Relaxed structures: Ba2LaCo2TaO8

One point defect at a time was put into Ba2LaCo2TaO8: O vacancy (next to 2 Co); Ba vacancy. The perfect cell has 28 atoms. Its lattice was held, and the atoms relaxed.

Ba2LaCo2TaO8 (P4/mmm), spin-polarized, relaxed in r2SCAN:
{"group": "P4/mmm", "cell": {"a": 4.005, "c": 11.841}, "sites": [["Ba", "2g", 0, 0, 0.3063], ["Co", "2h", 0.5, 0.5, 0.1547], ["La", "1a", 0, 0, 0], ["O", "2e", 0, 0.5, 0.5], ["O", "2h", 0.5, 0.5, 0.3346], ["O", "4i", 0, 0.5, 0.1323], ["Ta", "1d", 0.5, 0.5, 0.5]]}

Ba2LaCo2TaO8 (P4/mmm), spin-polarized, relaxed in PBEsol:
{"group": "P4/mmm", "cell": {"a": 3.939, "c": 11.783}, "sites": [["Ba", "2g", 0, 0, 0.3048], ["Co", "2h", 0.5, 0.5, 0.1373], ["La", "1a", 0, 0, 0], ["O", "2e", 0, 0.5, 0.5], ["O", "2h", 0.5, 0.5, 0.3329], ["O", "4i", 0, 0.5, 0.1326], ["Ta", "1d", 0.5, 0.5, 0.5]]}

A neutral O vacancy (next to 2 Co) in Ba2LaCo2TaO8 (P4/mmm), 28-atom cell, spin-polarized, relaxed in r2SCAN:
27
Lattice="-4.0053 4.0053 0 -4.0053 -4.0053 0 4.0053 0 11.8412" pbc="T T T"
O -6.008 0 1.599
O -2.003 0 1.599
O -4.005 2.003 1.555
Co -1.984 -2.003 1.775
Co -2.021 2.003 1.775
Ba -4.005 0.027 3.665
Ba 0 -0.027 3.665
O -2.057 -2.003 3.915
O -1.949 2.003 3.915
O -4.005 2.003 5.844
Ta -2.007 -2.003 5.904
O -6.008 0 5.881
O -2.003 0 5.881
Ta -1.999 2.003 5.904
O 0 2.003 5.922
O -1.99 -2.003 7.845
O -2.016 2.003 7.845
Ba -4.005 -0.022 8.216
Ba 0 0.022 8.216
Co -1.946 -2.003 10.187
Co -2.059 2.003 10.187
O 0 -2.003 10.328
O -2.003 0 10.266
O 2.003 0 10.266
O 0 2.003 10.269
La 0 0.081 11.81
La 0 3.925 11.81

A neutral O vacancy (next to 2 Co) in Ba2LaCo2TaO8 (P4/mmm), 28-atom cell, spin-polarized, relaxed in PBEsol:
27
Lattice="-3.9389 3.9389 0 -3.9389 -3.9389 0 3.9389 0 11.7827" pbc="T T T"
La -3.939 0.055 0.015
La -3.939 3.884 0.015
O -3.939 1.969 1.535
O -5.908 0 1.604
O -1.969 0 1.604
Co -1.947 -1.969 1.726
Co -1.992 1.969 1.726
Ba -3.939 0.039 3.616
Ba 0 -0.039 3.616
O -2.059 -1.969 3.823
O -1.88 1.969 3.823
O -3.939 1.969 5.707
Ta -1.974 -1.969 5.835
O -5.908 0 5.794
O -1.969 0 5.794
Ta -1.965 1.969 5.835
O -3.939 -1.969 5.884
O -1.906 -1.969 7.761
O -2.033 1.969 7.761
Ba -3.939 -0.009 8.217
Ba 0 0.009 8.217
O 0 1.969 10.246
Co -1.942 -1.969 10.321
O 0 -1.969 10.294
O -1.969 0 10.26
O 1.969 0 10.26
Co -1.997 1.969 10.321

A neutral Ba vacancy in Ba2LaCo2TaO8 (P4/mmm), 28-atom cell, spin-polarized, relaxed in r2SCAN:
{"group": "I4mm", "cell": {"a": 5.664, "c": 23.682}, "sites": [["Ba", "2a", 0, 0, 0.3403], ["Ba", "2a", 0, 0, 0.657], ["Ba", "2a", 0, 0, 0.8427], ["Co", "4b", 0, 0.5, 0.0845], ["Co", "4b", 0, 0.5, 0.421], ["La", "2a", 0, 0, 0.0068], ["La", "2a", 0, 0, 0.5003], ["O", "4b", 0, 0.5, 0.1663], ["O", "4b", 0, 0.5, 0.333], ["O", "8c", 0.2453, 0.2453, 0.7515], ["O", "8c", 0.2453, 0.2453, 0.5643], ["O", "8c", 0.2494, 0.2494, 0.9333], ["Ta", "4b", 0, 0.5, 0.2474]]}

A neutral Ba vacancy in Ba2LaCo2TaO8 (P4/mmm), 28-atom cell, spin-polarized, relaxed in PBEsol:
{"group": "I4mm", "cell": {"a": 5.57, "c": 23.565}, "sites": [["Ba", "2a", 0, 0, 0.3403], ["Ba", "2a", 0, 0, 0.655], ["Ba", "2a", 0, 0, 0.8426], ["Co", "4b", 0, 0.5, 0.0794], ["Co", "4b", 0, 0.5, 0.4223], ["La", "2a", 0, 0, 0.0063], ["La", "2a", 0, 0, 0.4989], ["O", "4b", 0, 0.5, 0.1654], ["O", "4b", 0, 0.5, 0.3356], ["O", "8c", 0.2452, 0.2452, 0.5661], ["O", "8c", 0.2454, 0.2454, 0.7524], ["O", "8c", 0.2491, 0.2491, 0.9334], ["Ta", "4b", 0, 0.5, 0.2457]]}
